Relaxed structures: Pb3Sn2S4Se

Biaxial strain was applied to Pb3Sn2S4Se in the (0001) plane. Positive strain is tensile. The atoms and the rest of the lattice relaxed, so that the only stress is the imposed one.

Pb3Sn2S4Se (R3m), relaxed in r2SCAN (our DFT code) (doubtful: the cell's symmetry or starting geometry may have kept it from a lower structure):
{"group": "R3m", "cell": {"a": 4.209, "c": 51.538}, "sites": [["Pb", "3a", 0, 0, 0.0007], ["Pb", "3a", 0, 0, 0.6002], ["Pb", "3a", 0, 0, 0.798], ["S", "3a", 0, 0, 0.0976], ["S", "3a", 0, 0, 0.3005], ["S", "3a", 0, 0, 0.7012], ["S", "3a", 0, 0, 0.8998], ["Se", "3a", 0, 0, 0.5009], ["Sn", "3a", 0, 0, 0.2017], ["Sn", "3a", 0, 0, 0.3993]]}

Pb3Sn2S4Se (R3m), relaxed in PBEsol (our DFT code):
{"group": "R3m", "cell": {"a": 4.155, "c": 50.844}, "sites": [["Pb", "3a", 0, 0, 0.2021], ["Pb", "3a", 0, 0, 0.3997], ["Pb", "3a", 0, 0, 0.9992], ["S", "3a", 0, 0, 0.1002], ["S", "3a", 0, 0, 0.2988], ["S", "3a", 0, 0, 0.6996], ["S", "3a", 0, 0, 0.9025], ["Se", "3a", 0, 0, 0.4991], ["Sn", "3a", 0, 0, 0.6006], ["Sn", "3a", 0, 0, 0.7982]]}

Pb3Sn2S4Se (R3m), relaxed in optB88-vdW (VASP):
{"group": "R3m", "cell": {"a": 4.222, "c": 51.704}, "sites": [["Pb", "3a", 0, 0, 0.0006], ["Pb", "3a", 0, 0, 0.6003], ["Pb", "3a", 0, 0, 0.7979], ["S", "3a", 0, 0, 0.0977], ["S", "3a", 0, 0, 0.3005], ["S", "3a", 0, 0, 0.701], ["S", "3a", 0, 0, 0.9001], ["Se", "3a", 0, 0, 0.5009], ["Sn", "3a", 0, 0, 0.2018], ["Sn", "3a", 0, 0, 0.3992]]}

Pb3Sn2S4Se (R3m), relaxed in LDA (CP2K):
{"group": "R3m", "cell": {"a": 4.101, "c": 50.184}, "sites": [["Pb", "3a", 0, 0, 0.0006], ["Pb", "3a", 0, 0, 0.6005], ["Pb", "3a", 0, 0, 0.798], ["S", "3a", 0, 0, 0.0976], ["S", "3a", 0, 0, 0.3004], ["S", "3a", 0, 0, 0.7008], ["S", "3a", 0, 0, 0.9001], ["Se", "3a", 0, 0, 0.5008], ["Sn", "3a", 0, 0, 0.2019], ["Sn", "3a", 0, 0, 0.3993]]}

Pb3Sn2S4Se (R3m), -1.6% biaxial strain in the (0001) plane, relaxed in r2SCAN (our DFT code):
{"group": "R3m", "cell": {"a": 4.135, "c": 52.457}, "sites": [["Pb", "3a", 0, 0, 0.0007], ["Pb", "3a", 0, 0, 0.6003], ["Pb", "3a", 0, 0, 0.7981], ["S", "3a", 0, 0, 0.0976], ["S", "3a", 0, 0, 0.3004], ["S", "3a", 0, 0, 0.7012], ["S", "3a", 0, 0, 0.8997], ["Se", "3a", 0, 0, 0.5009], ["Sn", "3a", 0, 0, 0.2017], ["Sn", "3a", 0, 0, 0.3994]]}

Pb3Sn2S4Se (R3m), -1.6% biaxial strain in the (0001) plane, relaxed in PBEsol (our DFT code):
{"group": "R3m", "cell": {"a": 4.088, "c": 51.756}, "sites": [["Pb", "3a", 0, 0, 0.0008], ["Pb", "3a", 0, 0, 0.6003], ["Pb", "3a", 0, 0, 0.798], ["S", "3a", 0, 0, 0.0974], ["S", "3a", 0, 0, 0.3005], ["S", "3a", 0, 0, 0.7013], ["S", "3a", 0, 0, 0.8997], ["Se", "3a", 0, 0, 0.501], ["Sn", "3a", 0, 0, 0.2018], ["Sn", "3a", 0, 0, 0.3994]]}

Pb3Sn2S4Se (R3m), -1.6% biaxial strain in the (0001) plane, relaxed in LDA (CP2K):
{"group": "R3m", "cell": {"a": 4.035, "c": 51.069}, "sites": [["Pb", "3a", 0, 0, 0.2019], ["Pb", "3a", 0, 0, 0.3995], ["Pb", "3a", 0, 0, 0.9994], ["S", "3a", 0, 0, 0.1], ["S", "3a", 0, 0, 0.2991], ["S", "3a", 0, 0, 0.6996], ["S", "3a", 0, 0, 0.9024], ["Se", "3a", 0, 0, 0.4992], ["Sn", "3a", 0, 0, 0.6007], ["Sn", "3a", 0, 0, 0.7982]]}

Pb3Sn2S4Se (R3m), -0.8% biaxial strain in the (0001) plane, relaxed in r2SCAN (our DFT code):
{"group": "R3m", "cell": {"a": 4.169, "c": 52.03}, "sites": [["Pb", "3a", 0, 0, 0.0007], ["Pb", "3a", 0, 0, 0.6003], ["Pb", "3a", 0, 0, 0.7981], ["S", "3a", 0, 0, 0.0976], ["S", "3a", 0, 0, 0.3004], ["S", "3a", 0, 0, 0.7012], ["S", "3a", 0, 0, 0.8997], ["Se", "3a", 0, 0, 0.5009], ["Sn", "3a", 0, 0, 0.2017], ["Sn", "3a", 0, 0, 0.3994]]}

Pb3Sn2S4Se (R3m), -0.8% biaxial strain in the (0001) plane, relaxed in PBEsol (our DFT code):
{"group": "R3m", "cell": {"a": 4.121, "c": 51.282}, "sites": [["Pb", "3a", 0, 0, 0.0008], ["Pb", "3a", 0, 0, 0.6003], ["Pb", "3a", 0, 0, 0.798], ["S", "3a", 0, 0, 0.0974], ["S", "3a", 0, 0, 0.3004], ["S", "3a", 0, 0, 0.7012], ["S", "3a", 0, 0, 0.8997], ["Se", "3a", 0, 0, 0.5009], ["Sn", "3a", 0, 0, 0.2018], ["Sn", "3a", 0, 0, 0.3994]]}

Pb3Sn2S4Se (R3m), -0.8% biaxial strain in the (0001) plane, relaxed in LDA (CP2K):
{"group": "R3m", "cell": {"a": 4.068, "c": 50.611}, "sites": [["Pb", "3a", 0, 0, 0.0006], ["Pb", "3a", 0, 0, 0.6005], ["Pb", "3a", 0, 0, 0.7981], ["S", "3a", 0, 0, 0.0976], ["S", "3a", 0, 0, 0.3004], ["S", "3a", 0, 0, 0.7008], ["S", "3a", 0, 0, 0.9], ["Se", "3a", 0, 0, 0.5007], ["Sn", "3a", 0, 0, 0.2019], ["Sn", "3a", 0, 0, 0.3994]]}

Pb3Sn2S4Se (R3m), +0.8% biaxial strain in the (0001) plane, relaxed in r2SCAN (our DFT code):
{"group": "R3m", "cell": {"a": 4.236, "c": 51.191}, "sites": [["Pb", "3a", 0, 0, 0.2021], ["Pb", "3a", 0, 0, 0.3998], ["Pb", "3a", 0, 0, 0.9993], ["S", "3a", 0, 0, 0.1001], ["S", "3a", 0, 0, 0.2988], ["S", "3a", 0, 0, 0.6995], ["S", "3a", 0, 0, 0.9023], ["Se", "3a", 0, 0, 0.499], ["Sn", "3a", 0, 0, 0.6007], ["Sn", "3a", 0, 0, 0.7983]]}

Pb3Sn2S4Se (R3m), +0.8% biaxial strain in the (0001) plane, relaxed in PBEsol (our DFT code):
{"group": "R3m", "cell": {"a": 4.188, "c": 50.408}, "sites": [["Pb", "3a", 0, 0, 0.2021], ["Pb", "3a", 0, 0, 0.3997], ["Pb", "3a", 0, 0, 0.9992], ["S", "3a", 0, 0, 0.1002], ["S", "3a", 0, 0, 0.2988], ["S", "3a", 0, 0, 0.6995], ["S", "3a", 0, 0, 0.9025], ["Se", "3a", 0, 0, 0.4991], ["Sn", "3a", 0, 0, 0.6006], ["Sn", "3a", 0, 0, 0.7982]]}

Pb3Sn2S4Se (R3m), +0.8% biaxial strain in the (0001) plane, relaxed in LDA (CP2K):
{"group": "R3m", "cell": {"a": 4.134, "c": 49.773}, "sites": [["Pb", "3a", 0, 0, 0.0006], ["Pb", "3a", 0, 0, 0.6006], ["Pb", "3a", 0, 0, 0.798], ["S", "3a", 0, 0, 0.0976], ["S", "3a", 0, 0, 0.3004], ["S", "3a", 0, 0, 0.7008], ["S", "3a", 0, 0, 0.9001], ["Se", "3a", 0, 0, 0.5007], ["Sn", "3a", 0, 0, 0.2019], ["Sn", "3a", 0, 0, 0.3993]]}

Pb3Sn2S4Se (R3m), +1.6% biaxial strain in the (0001) plane, relaxed in r2SCAN (our DFT code) (doubtful):
{"group": "R3m", "cell": {"a": 4.27, "c": 50.762}, "sites": [["Pb", "3a", 0, 0, 0.0005], ["Pb", "3a", 0, 0, 0.6001], ["Pb", "3a", 0, 0, 0.7978], ["S", "3a", 0, 0, 0.0978], ["S", "3a", 0, 0, 0.3006], ["S", "3a", 0, 0, 0.7013], ["S", "3a", 0, 0, 0.9], ["Se", "3a", 0, 0, 0.501], ["Sn", "3a", 0, 0, 0.2016], ["Sn", "3a", 0, 0, 0.3992]]}

Pb3Sn2S4Se (R3m), +1.6% biaxial strain in the (0001) plane, relaxed in PBEsol (our DFT code):
{"group": "R3m", "cell": {"a": 4.221, "c": 49.961}, "sites": [["Pb", "3a", 0, 0, 0.0008], ["Pb", "3a", 0, 0, 0.6003], ["Pb", "3a", 0, 0, 0.7978], ["S", "3a", 0, 0, 0.0975], ["S", "3a", 0, 0, 0.3005], ["S", "3a", 0, 0, 0.7012], ["S", "3a", 0, 0, 0.8998], ["Se", "3a", 0, 0, 0.5009], ["Sn", "3a", 0, 0, 0.2018], ["Sn", "3a", 0, 0, 0.3993]]}

Pb3Sn2S4Se (R3m), +1.6% biaxial strain in the (0001) plane, relaxed in optB88-vdW (VASP):
{"group": "R3m", "cell": {"a": 4.29, "c": 50.797}, "sites": [["Pb", "3a", 0, 0, 0.2022], ["Pb", "3a", 0, 0, 0.3996], ["Pb", "3a", 0, 0, 0.9994], ["S", "3a", 0, 0, 0.0999], ["S", "3a", 0, 0, 0.2991], ["S", "3a", 0, 0, 0.6995], ["S", "3a", 0, 0, 0.9023], ["Se", "3a", 0, 0, 0.4992], ["Sn", "3a", 0, 0, 0.6008], ["Sn", "3a", 0, 0, 0.7982]]}

Pb3Sn2S4Se (R3m), +1.6% biaxial strain in the (0001) plane, relaxed in LDA (CP2K):
{"group": "R3m", "cell": {"a": 4.166, "c": 49.357}, "sites": [["Pb", "3a", 0, 0, 0.0006], ["Pb", "3a", 0, 0, 0.6006], ["Pb", "3a", 0, 0, 0.798], ["S", "3a", 0, 0, 0.0976], ["S", "3a", 0, 0, 0.3004], ["S", "3a", 0, 0, 0.7007], ["S", "3a", 0, 0, 0.9001], ["Se", "3a", 0, 0, 0.5007], ["Sn", "3a", 0, 0, 0.202], ["Sn", "3a", 0, 0, 0.3993]]}

Pb3Sn2S4Se (R3m), +1.6% biaxial strain in the (0001) plane, other dimensions held, relaxed in r2SCAN (our DFT code) (doubtful):
{"group": "R3m", "cell": {"a": 4.27, "c": 52.087}, "sites": [["Pb", "3a", 0, 0, 0.0004], ["Pb", "3a", 0, 0, 0.6], ["Pb", "3a", 0, 0, 0.7979], ["S", "3a", 0, 0, 0.098], ["S", "3a", 0, 0, 0.3007], ["S", "3a", 0, 0, 0.7012], ["S", "3a", 0, 0, 0.9001], ["Se", "3a", 0, 0, 0.501], ["Sn", "3a", 0, 0, 0.2014], ["Sn", "3a", 0, 0, 0.3992]]}

Pb3Sn2S4Se (R3m), +1.6% biaxial strain in the (0001) plane, other dimensions held, relaxed in PBEsol (our DFT code):
{"group": "R3m", "cell": {"a": 4.221, "c": 50.843}, "sites": [["Pb", "3a", 0, 0, 0.0007], ["Pb", "3a", 0, 0, 0.6003], ["Pb", "3a", 0, 0, 0.7979], ["S", "3a", 0, 0, 0.0976], ["S", "3a", 0, 0, 0.3005], ["S", "3a", 0, 0, 0.7011], ["S", "3a", 0, 0, 0.8998], ["Se", "3a", 0, 0, 0.5009], ["Sn", "3a", 0, 0, 0.2018], ["Sn", "3a", 0, 0, 0.3993]]}

Pb3Sn2S4Se (R3m), +1.6% biaxial strain in the (0001) plane, other dimensions held, relaxed in LDA (CP2K):
{"group": "R3m", "cell": {"a": 4.166, "c": 50.211}, "sites": [["Pb", "3a", 0, 0, 0.5996], ["Pb", "3a", 0, 0, 0.797], ["Pb", "3a", 0, 0, 0.9996], ["S", "3a", 0, 0, 0.0987], ["S", "3a", 0, 0, 0.3014], ["S", "3a", 0, 0, 0.7017], ["S", "3a", 0, 0, 0.9012], ["Se", "3a", 0, 0, 0.5015], ["Sn", "3a", 0, 0, 0.201], ["Sn", "3a", 0, 0, 0.3984]]}
